Relaxed structures: VSSe

Biaxial strain was applied to a sheet of VSSe in its plane. Positive strain is tensile. Only the atoms relaxed in the strained cells.

A sheet of VSSe, -1% biaxial strain in its plane, spin-polarized, relaxed in PBE (GPAW):
3
Lattice="3.2308 0 0 -1.6154 2.798 0 0 0 16.1409" pbc="T T F"
Se 1.615 0.933 6.505
V 0 0 8.176
S 1.615 0.933 9.616

A sheet of VSSe, -0.5% biaxial strain in its plane, spin-polarized, relaxed in PBE (GPAW):
3
Lattice="3.2471 0 0 -1.6236 2.8121 0 0 0 16.1409" pbc="T T F"
Se 1.624 0.937 6.509
V 0 0 8.176
S 1.624 0.937 9.612

A sheet of VSSe, +0.5% biaxial strain in its plane, spin-polarized, relaxed in PBE (GPAW):
3
Lattice="3.2798 0 0 -1.6399 2.8404 0 0 0 16.1409" pbc="T T F"
Se 1.64 0.947 6.518
V 0 0 8.177
S 1.64 0.947 9.603

A sheet of VSSe, +1% biaxial strain in its plane, spin-polarized, relaxed in PBE (GPAW):
3
Lattice="3.2961 0 0 -1.648 2.8545 0 0 0 16.1409" pbc="T T F"
Se 1.648 0.951 6.522
V 0 0 8.177
S 1.648 0.951 9.598
